Crystal record: Ba4MnTaO8 (Cmmm)

The starting structure is that of Sr4CoNbO8 (Cmmm), with Co replaced by Mn, Nb replaced by Ta, and Sr replaced by Ba.

Method
VASP relaxed the atoms and the lattice in PBE+U, with PBE PAW potentials (O, Mn_pv, Ba_sv_GW, Ta_pv), a 520 eV cutoff, Gaussian smearing of 0.05 eV, U = 3.9 eV on Mn d and 4×3×3 k-points along the computed cell's own vectors. r2SCAN was run once at that geometry, with no U, from the same starting spins. The spins are collinear and spin–orbit coupling is left out, so no moment has an orbital part. An atom's moment is the part within a sphere round it, so the atoms' moments needn't add up to the cell's. In a test, such moments on V to Ni lay typically 0.2 to 0.4 μB from measured ordered moments. In a test, a search of spin orders like the one below ended with antiparallel spins for three in four known antiferromagnets, and with parallel ones for seven in eight ferromagnets.

Computing times, on virtual CPUs of a shared Intel Xeon server
Method | k-points | Work | Runs | Total CPU time
PBE+U (VASP) | 4×3×3 | 1 cell of 28 atoms, relaxed | 7 | 7.1 h
r2SCAN (VASP) | 4×3×3 | 1 cell of 28 atoms, fixed geometry | 1 | 1.8 h
A total includes any relaxation, mostly from another method's geometry, and further runs for band edges, spin states, other properties or references, whose cells and meshes can differ.

The PBE+U formation energy is against the pure elements, each relaxed by the same method but with no U on Mn. It includes the fitted corrections of Wang et al. (2021) that the Materials Project uses: −0.687 eV for each O and −1.668 eV for each Mn. In a test on known compounds, such values lay typically 0.05 eV per atom from measured enthalpies, and over 0.18 in one case of ten. It doesn't show whether the crystal is stable against other compounds.

Structure
The crystal is orthorhombic (Cmmm). Its 28-atom cell in extended XYZ format, in Å:
28
Lattice="-2.935 6.5974 0 -5.87 0 -5.8588 -5.87 0 5.8588" pbc="T T T"
O -11.74 1.973 0
O -8.805 2.036 2.929
O -5.87 4.561 -2.929
O -8.805 4.624 0
O -1.521 0 -1.514
O -10.219 0 1.514
O -4.349 0 -1.514
O -7.391 0 1.514
O -5.87 1.973 0
O -8.805 2.036 -2.929
O -5.87 4.561 2.929
O -2.935 4.624 0
O -7.391 0 -1.514
O -4.349 0 1.514
O -10.219 0 -1.514
O -1.521 0 1.514
Mn 0 0 0
Mn -5.87 0 0
Ba -11.74 4.673 0
Ba -8.805 4.71 2.929
Ba -5.87 1.887 -2.929
Ba -8.805 1.924 0
Ba -5.87 4.673 0
Ba -8.805 4.71 -2.929
Ba -5.87 1.887 2.929
Ba -2.935 1.924 0
Ta -2.935 0 -2.929
Ta -2.935 0 2.929

Spin moments in μB, in the same order of atoms:
PBE+U: −0.04 0.00 0.00 0.04 0.01 0.01 −0.01 −0.01 0.04 0.00 0.00 −0.04 −0.01 −0.01 0.01 0.01 3.90 −3.90 0.00 0.00 0.00 0.00 0.00 0.00 0.00 0.00 0.00 0.00
r2SCAN: −0.02 0.00 0.00 0.02 0.02 0.02 −0.02 −0.02 0.02 0.00 0.00 −0.02 −0.02 −0.02 0.02 0.02 3.76 −3.76 0.00 0.00 0.00 0.00 0.00 0.00 0.00 0.00 0.00 0.00

Results
Property | Method and value
Net spin moment of the 28-atom cell | PBE+U gives 0.00 μB, r2SCAN gives 0.00 μB
Formation energy | PBE+U gives −3.098 eV/atom
Volume | PBE+U gives 16.21 Å³ per atom

In PBE+U the state given has antiparallel spins that cancel, and a gap at the computed k-points. Its spins started with sizes of 5 μB on Mn. The cell was doubled to hold this order. The crystal was first relaxed from a start with parallel spins, and two other patterns of signs were then tried at that geometry. The lower lay 2 meV per atom of Mn below the first state, so it was relaxed in its turn and is the one given. The first had parallel spins, with a net moment of 8.00 μB for this cell. So small a difference leaves the true order open. The relaxation kept the symmetry of the atoms and their starting spins. Any distortions of under 0.02 Å were then averaged out.